Magnetic moments of Na3VGe2O7 (P63/mmc)

The starting structure is that of K3ScSi2O7 (P63/mmc), with Sc replaced by V, K replaced by Na, and Si replaced by Ge.

VASP relaxed the atoms and the lattice in PBE+U, with PBE PAW potentials (O, Na_pv, V_pv, Ge_d), a 520 eV cutoff, Gaussian smearing of 0.05 eV, U = 3.25 eV on V d and 5×5×2 k-points along the computed cell's own vectors. r2SCAN was run once at that geometry, with no U, from the same starting spins. The spins are collinear and spin–orbit coupling is left out, so no moment has an orbital part. An atom's moment is the part within a sphere round it, so the atoms' moments needn't add up to the cell's. In a test, such moments on V to Ni lay typically 0.2 to 0.4 μB from measured ordered moments. In a test, a search of spin orders like the one below ended with antiparallel spins for three in four known antiferromagnets, and with parallel ones for seven in eight ferromagnets.

Computing times, on virtual CPUs of a shared Intel Xeon server
Method | k-points | Work | Runs | Total CPU time
PBE+U (VASP) | 5×5×2 | 1 cell of 26 atoms, relaxed | 3 | 87 min
r2SCAN (VASP) | 5×5×2 | 1 cell of 26 atoms, fixed geometry | 1 | 83 min
A total includes any relaxation, mostly from another method's geometry, and further runs for band edges, spin states, other properties or references, whose cells and meshes can differ.

A machine-learned potential finds that the relaxed structure, once disturbed, distorts and gains about 96 meV per atom or more. The PBE+U formation energy is against the pure elements, each relaxed by the same method but with no U on V. It includes the fitted corrections of Wang et al. (2021) that the Materials Project uses: −0.687 eV for each O and −1.700 eV for each V. In a test on known compounds, such values lay typically 0.05 eV per atom from measured enthalpies, and over 0.18 in one case of ten. It doesn't show whether the crystal is stable against other compounds.

Property | Method and value
Net spin moment of the 26-atom cell | PBE+U gives 4.00 μB, r2SCAN gives 4.00 μB
Formation energy | PBE+U gives −2.089 eV/atom
Volume | PBE+U gives 15.05 Å³ per atom

In PBE+U the state given has parallel spins, and a gap at the computed k-points. Its spins started with sizes of 3 μB on V. The crystal was first relaxed from a start with parallel spins, and one other pattern of signs was then tried at that geometry. The first state is the one given. The other had antiparallel spins that cancel, and lay within 1 meV per atom of V of it, above or below. So small a difference leaves the true order open. The relaxation kept the symmetry of the atoms and their starting spins. Any distortions of under 0.02 Å were then averaged out.

The crystal is hexagonal (P63/mmc). Its 26-atom cell in fractional coordinates:
a, b, c = 5.641, 5.641, 14.197 Å; α, β, γ = 90°, 90°, 120°
O 0.1623 0.8377 0.9092
O 0.1623 0.3245 0.5908
O 0.3245 0.1623 0.0908
O 0.8377 0.6755 0.4092
O 0.8377 0.1623 0.4092
O 0.8377 0.1623 0.0908
O 0.1623 0.8377 0.5908
O 0.8377 0.6755 0.0908
O 0.1623 0.3245 0.9092
O 0.3245 0.1623 0.4092
O 0.6755 0.8377 0.5908
O 0.6755 0.8377 0.9092
O 0.3333 0.6667 0.75
O 0.6667 0.3333 0.25
Na 0.6667 0.3333 0.9222
Na 0 0 0.75
Na 0.3333 0.6667 0.0778
Na 0.6667 0.3333 0.5778
Na 0.3333 0.6667 0.4222
Na 0 0 0.25
V 0 0 0
V 0 0 0.5
Ge 0.6667 0.3333 0.1259
Ge 0.3333 0.6667 0.8741
Ge 0.3333 0.6667 0.6259
Ge 0.6667 0.3333 0.3741

Spin moments in μB, in the same order of atoms:
PBE+U: 0.00 0.00 0.00 0.00 0.00 0.00 0.00 0.00 0.00 0.00 0.00 0.00 0.00 0.00 0.00 0.00 0.00 0.00 0.00 0.00 1.87 1.87 0.00 0.00 0.00 0.00
r2SCAN: −0.01 −0.01 −0.01 −0.01 −0.01 −0.01 −0.01 −0.01 −0.01 −0.01 −0.01 −0.01 0.00 0.00 0.00 0.00 0.00 0.00 0.00 0.00 1.88 1.88 0.01 0.01 0.01 0.01